Relaxed structures: NbRu2RhAl2

In NbRu2RhAl2, every Nb atom was replaced by Ti, Mo or Ta. Each began in the structure of NbRu2RhAl2, and the atoms and the lattice relaxed within its symmetry.

NbRu2RhAl2 (P4mm), relaxed in SOGGA (VASP):
{"group": "P4mm", "cell": {"a": 3.04, "c": 9.043}, "sites": [["Al", "1a", 0, 0, 0.3454], ["Al", "1a", 0, 0, 0.6532], ["Nb", "1a", 0, 0, 0.007], ["Rh", "1b", 0.5, 0.5, 0.8229], ["Ru", "1b", 0.5, 0.5, 0.1725], ["Ru", "1b", 0.5, 0.5, 0.499]]}

NbRu2RhAl2 (P4mm), relaxed in optB88-vdW (Quantum ESPRESSO):
{"group": "P4mm", "cell": {"a": 3.07, "c": 9.183}, "sites": [["Al", "1a", 0, 0, 0.3462], ["Al", "1a", 0, 0, 0.6527], ["Nb", "1a", 0, 0, 0.0082], ["Rh", "1b", 0.5, 0.5, 0.821], ["Ru", "1b", 0.5, 0.5, 0.1734], ["Ru", "1b", 0.5, 0.5, 0.4985]]}

NbRu2RhAl2 (P4mm), relaxed in revTPSS (VASP):
{"group": "P4mm", "cell": {"a": 3.042, "c": 9.16}, "sites": [["Al", "1a", 0, 0, 0.3455], ["Al", "1a", 0, 0, 0.6529], ["Nb", "1a", 0, 0, 0.0073], ["Rh", "1b", 0.5, 0.5, 0.8196], ["Ru", "1b", 0.5, 0.5, 0.1759], ["Ru", "1b", 0.5, 0.5, 0.4988]]}

NbRu2RhAl2 (P4mm), relaxed in WC (SIESTA):
{"group": "P4mm", "cell": {"a": 3.057, "c": 9.126}, "sites": [["Al", "1a", 0, 0, 0.3451], ["Al", "1a", 0, 0, 0.6537], ["Nb", "1a", 0, 0, 0.0069], ["Rh", "1b", 0.5, 0.5, 0.8226], ["Ru", "1b", 0.5, 0.5, 0.1727], ["Ru", "1b", 0.5, 0.5, 0.499]]}

TiRu2RhAl2 (P4mm), relaxed in SOGGA (VASP):
{"group": "P4mm", "cell": {"a": 3.004, "c": 8.937}, "sites": [["Al", "1a", 0, 0, 0.3384], ["Al", "1a", 0, 0, 0.6592], ["Rh", "1b", 0.5, 0.5, 0.8304], ["Ru", "1b", 0.5, 0.5, 0.1665], ["Ru", "1b", 0.5, 0.5, 0.4995], ["Ti", "1a", 0, 0, 0.006]]}

TiRu2RhAl2 (P4mm), relaxed in revTPSS (VASP):
{"group": "P4mm", "cell": {"a": 3.016, "c": 8.968}, "sites": [["Al", "1a", 0, 0, 0.3387], ["Al", "1a", 0, 0, 0.6587], ["Rh", "1b", 0.5, 0.5, 0.8301], ["Ru", "1b", 0.5, 0.5, 0.1671], ["Ru", "1b", 0.5, 0.5, 0.4996], ["Ti", "1a", 0, 0, 0.0058]]}

TiRu2RhAl2 (P4mm), relaxed in HSE06 (our DFT code):
{"group": "P4mm", "cell": {"a": 3.012, "c": 8.958}, "sites": [["Al", "1a", 0, 0, 0.3399], ["Al", "1a", 0, 0, 0.6568], ["Rh", "1b", 0.5, 0.5, 0.8303], ["Ru", "1b", 0.5, 0.5, 0.1667], ["Ru", "1b", 0.5, 0.5, 0.4998], ["Ti", "1a", 0, 0, 0.0065]]}

TiRu2RhAl2 (P4mm), relaxed in WC (SIESTA):
{"group": "P4mm", "cell": {"a": 3.027, "c": 8.988}, "sites": [["Al", "1a", 0, 0, 0.3384], ["Al", "1a", 0, 0, 0.6592], ["Rh", "1b", 0.5, 0.5, 0.8308], ["Ru", "1b", 0.5, 0.5, 0.1659], ["Ru", "1b", 0.5, 0.5, 0.4995], ["Ti", "1a", 0, 0, 0.0061]]}

MoRu2RhAl2 (P4mm), relaxed in SOGGA (VASP):
{"group": "P4mm", "cell": {"a": 2.915, "c": 9.498}, "sites": [["Al", "1a", 0, 0, 0.3427], ["Al", "1a", 0, 0, 0.6558], ["Mo", "1a", 0, 0, 0.0052], ["Rh", "1b", 0.5, 0.5, 0.8178], ["Ru", "1b", 0.5, 0.5, 0.1797], ["Ru", "1b", 0.5, 0.5, 0.4989]]}

MoRu2RhAl2 (P4mm), relaxed in revTPSS (VASP):
{"group": "P4mm", "cell": {"a": 2.927, "c": 9.53}, "sites": [["Al", "1a", 0, 0, 0.3428], ["Al", "1a", 0, 0, 0.6556], ["Mo", "1a", 0, 0, 0.0052], ["Rh", "1b", 0.5, 0.5, 0.817], ["Ru", "1b", 0.5, 0.5, 0.1805], ["Ru", "1b", 0.5, 0.5, 0.4989]]}

MoRu2RhAl2 (P4mm), relaxed in HSE06 (our DFT code):
{"group": "P4mm", "cell": {"a": 2.928, "c": 9.446}, "sites": [["Al", "1a", 0, 0, 0.3447], ["Al", "1a", 0, 0, 0.6532], ["Mo", "1a", 0, 0, 0.0059], ["Rh", "1b", 0.5, 0.5, 0.8173], ["Ru", "1b", 0.5, 0.5, 0.1799], ["Ru", "1b", 0.5, 0.5, 0.499]]}

MoRu2RhAl2 (P4mm), relaxed in WC (SIESTA):
{"group": "P4mm", "cell": {"a": 2.938, "c": 9.542}, "sites": [["Al", "1a", 0, 0, 0.343], ["Al", "1a", 0, 0, 0.6557], ["Mo", "1a", 0, 0, 0.0056], ["Rh", "1b", 0.5, 0.5, 0.8181], ["Ru", "1b", 0.5, 0.5, 0.1788], ["Ru", "1b", 0.5, 0.5, 0.4988]]}

TaRu2RhAl2 (P4mm), relaxed in SOGGA (VASP):
{"group": "P4mm", "cell": {"a": 3.06, "c": 8.964}, "sites": [["Al", "1a", 0, 0, 0.3455], ["Al", "1a", 0, 0, 0.6527], ["Rh", "1b", 0.5, 0.5, 0.8264], ["Ru", "1b", 0.5, 0.5, 0.1703], ["Ru", "1b", 0.5, 0.5, 0.5001], ["Ta", "1a", 0, 0, 0.005]]}

TaRu2RhAl2 (P4mm), relaxed in optB88-vdW (Quantum ESPRESSO):
{"group": "P4mm", "cell": {"a": 3.097, "c": 9.055}, "sites": [["Al", "1a", 0, 0, 0.3462], ["Al", "1a", 0, 0, 0.6523], ["Rh", "1b", 0.5, 0.5, 0.8265], ["Ru", "1b", 0.5, 0.5, 0.1697], ["Ru", "1b", 0.5, 0.5, 0.4999], ["Ta", "1a", 0, 0, 0.0055]]}

TaRu2RhAl2 (P4mm), relaxed in revTPSS (VASP):
{"group": "P4mm", "cell": {"a": 3.069, "c": 9.002}, "sites": [["Al", "1a", 0, 0, 0.3456], ["Al", "1a", 0, 0, 0.6526], ["Rh", "1b", 0.5, 0.5, 0.8262], ["Ru", "1b", 0.5, 0.5, 0.1704], ["Ru", "1b", 0.5, 0.5, 0.5002], ["Ta", "1a", 0, 0, 0.0052]]}

TaRu2RhAl2 (P4mm), relaxed in HSE06 (our DFT code):
{"group": "P4mm", "cell": {"a": 3.084, "c": 8.929}, "sites": [["Al", "1a", 0, 0, 0.3475], ["Al", "1a", 0, 0, 0.6511], ["Rh", "1b", 0.5, 0.5, 0.8303], ["Ru", "1b", 0.5, 0.5, 0.1663], ["Ru", "1b", 0.5, 0.5, 0.5011], ["Ta", "1a", 0, 0, 0.0037]]}

TaRu2RhAl2 (P4mm), relaxed in WC (SIESTA):
{"group": "P4mm", "cell": {"a": 3.081, "c": 9.016}, "sites": [["Al", "1a", 0, 0, 0.3454], ["Al", "1a", 0, 0, 0.6533], ["Rh", "1b", 0.5, 0.5, 0.8272], ["Ru", "1b", 0.5, 0.5, 0.1691], ["Ru", "1b", 0.5, 0.5, 0.5001], ["Ta", "1a", 0, 0, 0.0049]]}
